Relaxed structures: Ti4SSe7

In Ti4SSe7, one Se atom in 28 (site 7 of 7) was replaced by P or As. All runs used one cell of 48 atoms, in which the atoms and the lattice relaxed.

P substituting for Se (site 7 of 7) in Ti4SSe7 (Pm), 1 in 28, relaxed in PBE+D3(BJ):
48
Lattice="-5.976 6.8924 -0.0151 -5.976 -6.8924 -0.0151 6.0069 0 12.1894" pbc="T T T"
Se -3.973 -5.182 1.44
Se -6.955 -3.437 1.399
Se -3.96 -1.725 1.378
Se -6.952 0 1.363
Se -0.966 0 1.429
Se -3.96 1.725 1.378
Se -6.955 3.437 1.399
Se -3.973 5.182 1.44
Ti -4.965 -3.445 3.028
Ti -7.951 -1.72 2.991
Ti -1.978 -1.719 2.997
Ti -4.965 0 2.957
Ti -7.951 1.72 2.991
Ti -1.978 1.719 2.997
Ti -4.965 3.445 3.028
Ti 1.009 0 3.124
Se -0.985 -3.437 4.625
Se -3.977 -1.712 4.6
Se -6.954 0 4.594
Se -3.977 1.712 4.6
Se -0.985 3.437 4.625
Se -3.961 -5.158 4.657
Se -0.998 0 4.656
Se -3.961 5.158 4.657
Se -1.929 -5.142 7.524
Se -4.971 -3.432 7.547
Se -2.003 -1.724 7.525
Se -4.992 0 7.545
Se -2.003 1.724 7.525
Se -4.971 3.432 7.547
Se -1.929 5.142 7.524
Se 1.002 0 7.896
Ti -3.973 -1.712 9.134
Ti -3.973 1.712 9.134
Ti -0.985 -3.412 9.222
Ti 2.15 -1.9 9.214
Ti -6.983 0 9.202
Ti 2.15 1.9 9.214
Ti -0.985 3.412 9.222
Ti -1.225 0 9.279
P 1.011 0 10.248
S -1.927 -5.145 10.642
S -1.927 5.145 10.642
S -2.024 -1.748 10.65
S -2.024 1.748 10.65
Se 1.018 -3.465 10.81
Se -4.971 0 10.762
Se 1.018 3.465 10.81

As substituting for Se (site 7 of 7) in Ti4SSe7 (Pm), 1 in 28, relaxed in PBE+D3(BJ):
48
Lattice="-5.98 6.9001 -0.0146 -5.98 -6.9001 -0.0146 6.0097 0 12.1817" pbc="T T T"
Se -3.98 -5.189 1.431
Se -6.966 -3.439 1.388
Se -3.971 -1.722 1.369
Se -6.96 0 1.361
Se -0.969 0 1.416
Se -3.971 1.722 1.369
Se -6.966 3.439 1.388
Se -3.98 5.189 1.431
Ti -4.974 -3.45 3.014
Ti -7.962 -1.724 2.985
Ti -1.981 -1.721 2.982
Ti -4.974 0 2.964
Ti -7.962 1.724 2.985
Ti -1.981 1.721 2.982
Ti -4.974 3.45 3.014
Ti 1.007 0 3.118
Se -3.969 -5.163 4.648
Se -0.989 -3.439 4.613
Se -3.98 -1.718 4.588
Se -6.968 0 4.588
Se -1.003 0 4.642
Se -3.98 1.718 4.588
Se -0.989 3.439 4.613
Se -3.969 5.163 4.648
Se -1.936 -5.143 7.52
Se -4.968 -3.449 7.533
Se -1.993 -1.714 7.513
Se -5.005 0 7.516
Se -1.993 1.714 7.513
Se -4.968 3.449 7.533
Se -1.936 5.143 7.52
Se 1.005 0 7.988
Ti -3.977 -1.711 9.094
Ti -3.977 1.711 9.094
Ti -0.977 -3.413 9.205
Ti 2.163 -1.916 9.231
Ti -6.985 0 9.189
Ti 2.163 1.916 9.231
Ti -0.977 3.413 9.205
Ti -1.239 0 9.297
As 1.017 0 10.48
S -1.908 -5.148 10.636
S -2.039 -1.765 10.637
S -2.039 1.765 10.637
S -1.908 5.148 10.636
Se -4.964 0 10.733
Se 1.021 -3.495 10.798
Se 1.021 3.495 10.798
